Relaxed structures: NaSn5

In NaSn5, one Na atom in 4 was replaced by Cd, In or W. All runs used one cell of 24 atoms, in which the atoms and the lattice relaxed.

Cd substituting for Na in NaSn5 (P-421m), 1 in 4, relaxed in r2SCAN (VASP) (doubtful: the k-mesh, or the interpolation on it, may be too coarse):
{"group": "Imm2", "cell": {"a": 8.916, "b": 9.013, "c": 18.007}, "sites": [["Cd", "2a", 0, 0, 0.1143], ["Na", "2a", 0, 0, 0.6452], ["Na", "2b", 0, 0.5, 0.3503], ["Na", "2b", 0, 0.5, 0.8549], ["Sn", "4c", 0.1578, 0.5, 0.1633], ["Sn", "4c", 0.1698, 0.5, 0.6621], ["Sn", "4c", 0.2311, 0.5, 0.5025], ["Sn", "4c", 0.2422, 0.5, 0.007], ["Sn", "4d", 0, 0.1566, 0.3426], ["Sn", "4d", 0, 0.1568, 0.8411], ["Sn", "4d", 0, 0.239, 0.4983], ["Sn", "4d", 0, 0.2504, 0.9963], ["Sn", "8e", 0.248, 0.2498, 0.2522]]}

Cd substituting for Na in NaSn5 (P-421m), 1 in 4, relaxed in PBEsol (VASP) (doubtful: the k-mesh, or the interpolation on it, may be too coarse):
{"group": "Imm2", "cell": {"a": 8.826, "b": 8.963, "c": 17.688}, "sites": [["Cd", "2a", 0, 0, 0.1201], ["Na", "2a", 0, 0, 0.6517], ["Na", "2b", 0, 0.5, 0.3469], ["Na", "2b", 0, 0.5, 0.85], ["Sn", "4c", 0.1584, 0.5, 0.1602], ["Sn", "4c", 0.1694, 0.5, 0.6596], ["Sn", "4c", 0.2419, 0.5, 0.4976], ["Sn", "4c", 0.2495, 0, 0.5021], ["Sn", "4d", 0, 0.1567, 0.345], ["Sn", "4d", 0, 0.1569, 0.844], ["Sn", "4d", 0, 0.2472, 0.5024], ["Sn", "4d", 0, 0.2563, 0.0012], ["Sn", "8e", 0.2479, 0.25, 0.2518]]}

In substituting for Na in NaSn5 (P-421m), 1 in 4, relaxed in r2SCAN (VASP) (doubtful: the k-mesh, or the interpolation on it, may be too coarse):
{"group": "Imm2", "cell": {"a": 8.961, "b": 9.039, "c": 17.932}, "sites": [["In", "2a", 0, 0, 0.3773], ["Na", "2a", 0, 0, 0.8542], ["Na", "2b", 0, 0.5, 0.1441], ["Na", "2b", 0, 0.5, 0.6492], ["Sn", "4c", 0.1564, 0, 0.1598], ["Sn", "4c", 0.1569, 0, 0.6595], ["Sn", "4c", 0.2389, 0, 0.0037], ["Sn", "4c", 0.2467, 0, 0.5028], ["Sn", "4d", 0, 0.2591, 0.9929], ["Sn", "4d", 0, 0.2718, 0.4982], ["Sn", "4d", 0, 0.3401, 0.3384], ["Sn", "4d", 0, 0.3433, 0.8365], ["Sn", "8e", 0.2487, 0.2494, 0.2479]]}

In substituting for Na in NaSn5 (P-421m), 1 in 4, relaxed in PBEsol (VASP) (doubtful: the k-mesh, or the interpolation on it, may be too coarse):
{"group": "Imm2", "cell": {"a": 8.888, "b": 8.974, "c": 17.594}, "sites": [["In", "2a", 0, 0, 0.8662], ["Na", "2a", 0, 0, 0.3494], ["Na", "2b", 0, 0.5, 0.152], ["Na", "2b", 0, 0.5, 0.6481], ["Sn", "4c", 0.1567, 0, 0.6579], ["Sn", "4c", 0.1573, 0, 0.1573], ["Sn", "4c", 0.2466, 0, 0.4996], ["Sn", "4c", 0.2494, 0.5, 0.4978], ["Sn", "4d", 0, 0.251, 0.4982], ["Sn", "4d", 0, 0.2591, 0.0026], ["Sn", "4d", 0, 0.3407, 0.8417], ["Sn", "4d", 0, 0.3431, 0.3401], ["Sn", "8e", 0.2488, 0.2492, 0.7485]]}

W substituting for Na in NaSn5 (P-421m), 1 in 4, relaxed in r2SCAN (VASP) (doubtful: the k-mesh, or the interpolation on it, may be too coarse):
{"group": "Imm2", "cell": {"a": 8.691, "b": 9.077, "c": 18.028}, "sites": [["Na", "2a", 0, 0, 0.6538], ["Na", "2b", 0, 0.5, 0.3505], ["Na", "2b", 0, 0.5, 0.8603], ["Sn", "4c", 0.1601, 0.5, 0.1675], ["Sn", "4c", 0.1887, 0.5, 0.6565], ["Sn", "4c", 0.2448, 0.5, 0.4922], ["Sn", "4c", 0.2484, 0, 0.5121], ["Sn", "4d", 0, 0.1553, 0.3424], ["Sn", "4d", 0, 0.1583, 0.8475], ["Sn", "4d", 0, 0.242, 0.4972], ["Sn", "4d", 0, 0.2599, 0.0058], ["Sn", "8e", 0.2484, 0.2536, 0.7523], ["W", "2a", 0, 0, 0.0839]]}

W substituting for Na in NaSn5 (P-421m), 1 in 4, relaxed in PBEsol (VASP) (doubtful: the k-mesh, or the interpolation on it, may be too coarse):
{"group": "Imm2", "cell": {"a": 8.601, "b": 9.043, "c": 17.517}, "sites": [["Na", "2a", 0, 0, 0.659], ["Na", "2b", 0, 0.5, 0.3465], ["Na", "2b", 0, 0.5, 0.8558], ["Sn", "4c", 0.1612, 0.5, 0.1629], ["Sn", "4c", 0.1825, 0.5, 0.6529], ["Sn", "4c", 0.2356, 0, 0.5039], ["Sn", "4c", 0.2371, 0, 0.9842], ["Sn", "4d", 0, 0.1555, 0.3459], ["Sn", "4d", 0, 0.1598, 0.8513], ["Sn", "4d", 0, 0.2566, 0.5039], ["Sn", "4d", 0, 0.2676, 0.0168], ["Sn", "8e", 0.2492, 0.2545, 0.751], ["W", "2a", 0, 0, 0.0912]]}
